Relaxed structures: NaLiY2O4

One point defect at a time was put into NaLiY2O4: O vacancy (site 1 of 4); Li-on-Na antisite; Na-on-Y antisite (site 2 of 2). The perfect cell has 32 atoms. Its lattice was held, and the atoms relaxed.

NaLiY2O4 (P21), relaxed in PBEsol (VASP):
{"group": "P2_1", "cell": {"a": 6.038, "b": 6.353, "c": 6.06, "beta": 116.62}, "sites": [["Li", "2a", 0.2618, 0.6432, 0.7768], ["Na", "2a", 0.2546, 0.8757, 0.2478], ["O", "2a", 0.0049, 0.3501, 0.4458], ["O", "2a", 0.028, 0.1258, 0.9667], ["O", "2a", 0.4652, 0.3823, 0.0172], ["O", "2a", 0.4703, 0.1243, 0.5294], ["Y", "2a", 0.2443, 0.1252, 0.7434], ["Y", "2a", 0.2491, 0.3735, 0.2479]]}

A neutral O vacancy (site 1 of 4) in NaLiY2O4 (P21), 32-atom cell, relaxed in PBEsol (VASP):
31
Lattice="3.1606 0 5.5139 -6.0357 6.3528 -0.1792 -6.0357 -6.3528 -0.1792" pbc="T T T"
O -6.361 -2.398 0.017
O -6.288 3.99 -0.027
O -3.299 2.378 0.081
Y -8.297 -2.364 1.126
Na -5.163 -0.82 1.146
Y -5.305 -3.973 1.236
Li -2.33 0.89 1.195
Y -5.263 2.378 1.21
Na -5.155 5.582 1.156
Y -2.193 -2.318 1.287
Li -8.094 0.831 1.259
O -7.228 2.382 2.349
O -4.163 -2.408 2.386
O -4.23 3.987 2.446
O -7.819 -0.667 2.533
O -1.245 2.394 2.572
O -4.709 0.768 2.723
O -4.784 -5.549 2.765
O -1.647 -0.916 2.942
Li -0.67 -2.415 3.817
Y -6.662 0.73 3.84
Na -3.547 -3.972 3.891
Na -3.635 2.381 3.941
Li -6.649 -2.493 3.996
Y -3.682 -0.835 3.971
Y -3.685 5.592 3.967
Y -0.675 0.778 4.069
O -5.738 -0.961 4.964
O -2.56 -5.538 5.181
O -2.643 0.771 5.205
O 0.462 -0.634 5.428

A neutral Li-on-Na antisite in NaLiY2O4 (P21), 32-atom cell, relaxed in PBEsol (VASP):
32
Lattice="3.1606 0 5.5139 -6.0357 6.3528 -0.1792 -6.0357 -6.3528 -0.1792" pbc="T T T"
O -9.317 2.429 -0.181
O -6.322 -2.431 -0.051
O -3.286 2.428 0.006
O -6.297 3.988 0
Li -8.265 0.911 0.963
Y -8.256 -2.387 1.139
Li -2.183 0.927 1.108
Y -5.249 -3.974 1.186
Na -5.203 -0.818 1.192
Y -5.244 2.37 1.19
Na -5.213 5.593 1.191
Y -2.206 -2.392 1.337
O -7.276 2.218 2.186
O -1.251 2.229 2.387
O -4.2 3.979 2.426
O -4.171 -2.462 2.495
O -4.729 0.775 2.733
O -4.68 -5.493 2.777
O -7.658 -0.958 2.782
O -1.615 -0.946 2.952
Y -6.709 0.805 3.823
Li -3.706 -3.987 3.932
Li -6.682 -2.277 4.005
Y -3.665 -0.825 3.972
Y -0.659 0.805 4.02
Na -3.695 2.384 3.966
Y -3.669 5.566 3.969
Li -0.646 -2.266 4.189
O -2.667 -5.48 5.115
O -5.641 -0.737 5.171
O -2.606 0.785 5.168
O 0.395 -0.759 5.339

A neutral Na-on-Y antisite (site 2 of 2) in NaLiY2O4 (P21), 32-atom cell, spin-polarized, relaxed in PBEsol (VASP):
32
Lattice="3.1606 0 5.5139 -6.0357 6.3528 -0.1792 -6.0357 -6.3528 -0.1792" pbc="T T T"
O -9.253 2.44 -0.224
O -6.275 -2.285 -0.138
O -3.28 2.489 -0.061
O -6.346 3.947 0.036
Li -8.441 0.944 1.039
Y -8.19 -2.392 1.071
Na -5.246 -3.977 1.202
Na -5.296 -0.815 1.244
Y -5.246 2.383 1.193
Na -5.187 5.586 1.176
Y -2.29 -2.397 1.323
Li -1.893 0.771 1.297
O -7.317 2.262 2.254
O -4.131 3.94 2.357
O -4.179 -2.283 2.524
O -1.302 2.324 2.523
O -4.793 0.829 2.743
O -4.646 -5.662 2.795
O -7.623 -0.988 2.768
O -1.685 -0.735 2.77
Li -6.636 -2.528 3.67
Na -3.674 -3.971 3.949
Y -6.746 0.808 3.901
Na -3.661 2.385 3.948
Y -3.666 -0.699 3.957
Y -0.587 0.807 4.01
Y -3.662 5.459 3.954
Li -0.863 -2.345 4.388
O -2.703 -5.658 5.128
O -5.57 -0.603 5.249
O -2.533 0.818 5.174
O 0.349 -0.856 5.265
